LiGaS2 (Pca21)

LiGaS2 was modelled from LiGaS2 (Pna21) by rearranging the Li and Ga atoms into a pattern of space group Pca21.

Method
The geometry is from PBEsol (GPAW, 400 eV cutoff) under symmetry constraints. Single-point runs followed with the hybrid HSE06@PBE (GPAW). Values from the machine-learned potential PET-OMAD-S+D3(BJ) follow a separate relaxation.

Computing times, on virtual CPUs of a shared server
Method | k-points | One run
PBEsol (GPAW) | 4×3×4 | 2 min on 2 CPUs
HSE06@PBE (GPAW) | 2×2×2 | 72 s on 2 CPUs
PET-OMAD-S+D3(BJ) | n/a | under 1 s on 1 CPU
One run is the wall time to compute the 16-atom cell from scratch, at fixed geometry with those k-points, plus any analysis of its bands, orbitals and charges, which differs between methods.

The formation energy's elemental references include the S8 molecule.

Structure
{"space_group": "Pca21 (No. 29)", "abc_angstrom": [6.552, 8.119, 6.144], "angles": [90, 90, 90], "sites": [["Li", "4a", 0.3985, 0.1177, 0.1189], ["Ga", "4a", 0.4216, 0.6301, 0.1106], ["S", "4a", 0.4213, 0.6143, 0.4958], ["S", "4a", 0.0528, 0.1373, 0.0021]]}

Li has 4 S at 2.38 to 2.59 Å; Ga has 4 S at 2.18 to 2.37 Å.

Stability
At 0 K, PET-OMAD-S+D3(BJ) finds no imaginary vibration in a supercell of 64 atoms. In PBEsol another ordering, of space group Pna21, lies 89 meV/atom lower.

Properties
Property | Method and value
Band gap (eV) | PBEsol gives 2.15, HSE06@PBE gives 3.28
Formation energy (eV/atom) | PBEsol gives −0.947, PET-OMAD-S+D3(BJ) gives −1.045
Volume per atom (Å³) | PBEsol gives 20.43, PET-OMAD-S+D3(BJ) gives 19.21
Bulk modulus (GPa) | PET-OMAD-S+D3(BJ) gives 45
Harmonic-mean electron mass (m_e) | PBEsol gives 0.354

In PBEsol the gap is direct; the valence edge is mainly S p; the conduction edge is mainly S s, Ga s and S p.

Experiment
A sample of this composition has been made, with a cell that fits Pna21 (quoted by Vu et al., 2020).